Relaxed structures: Fe5PtPdNi

Biaxial strain was applied to Fe5PtPdNi in the (001) plane. Positive strain is tensile. Indices refer to the conventional cell of the ordered crystal (Amm2). On the tetragonal axes of the simpler crystal in which Fe and Ni aren't told apart, (001) is of the type {110}. The atoms and the rest of the lattice relaxed, so that the only stress is the imposed one.

Fe5PtPdNi (Amm2), -0.5% biaxial strain in the (001) plane, spin-polarized, relaxed in PBEsol (VASP):
{"group": "Amm2", "cell": {"a": 3.644, "b": 7.359, "c": 7.266}, "sites": [["Fe", "2b", 0.5, 0, 0.7491], ["Fe", "4d", 0, 0.245, 0.2501], ["Fe", "4e", 0.5, 0.2496, 0.5003], ["Ni", "2b", 0.5, 0, 0.2505], ["Pd", "2a", 0, 0, 0.4998], ["Pt", "2a", 0, 0, 0.9998]]}

Fe5PtPdNi (Amm2), +0.5% biaxial strain in the (001) plane, spin-polarized, relaxed in PBEsol (VASP):
{"group": "Amm2", "cell": {"a": 3.681, "b": 7.433, "c": 7.167}, "sites": [["Fe", "2b", 0.5, 0, 0.7491], ["Fe", "4d", 0, 0.2436, 0.2501], ["Fe", "4e", 0.5, 0.2497, 0.5004], ["Ni", "2b", 0.5, 0, 0.2506], ["Pd", "2a", 0, 0, 0.5007], ["Pt", "2a", 0, 0, 0.9988]]}

Fe5PtPdNi (Amm2), +1% biaxial strain in the (001) plane, spin-polarized, relaxed in PBEsol (VASP):
{"group": "Amm2", "cell": {"a": 3.699, "b": 7.47, "c": 7.116}, "sites": [["Fe", "2b", 0.5, 0, 0.7492], ["Fe", "4d", 0, 0.2429, 0.25], ["Fe", "4e", 0.5, 0.2497, 0.5004], ["Ni", "2b", 0.5, 0, 0.2506], ["Pd", "2a", 0, 0, 0.5011], ["Pt", "2a", 0, 0, 0.9983]]}

Fe5PtPdNi (Amm2), +1% biaxial strain in the (001) plane, other dimensions held, spin-polarized, relaxed in PBEsol (VASP):
{"group": "Amm2", "cell": {"a": 3.699, "b": 7.47, "c": 7.217}, "sites": [["Fe", "2b", 0.5, 0, 0.7493], ["Fe", "4d", 0, 0.2432, 0.25], ["Fe", "4e", 0.5, 0.2498, 0.5004], ["Ni", "2b", 0.5, 0, 0.2504], ["Pd", "2a", 0, 0, 0.5008], ["Pt", "2a", 0, 0, 0.9987]]}
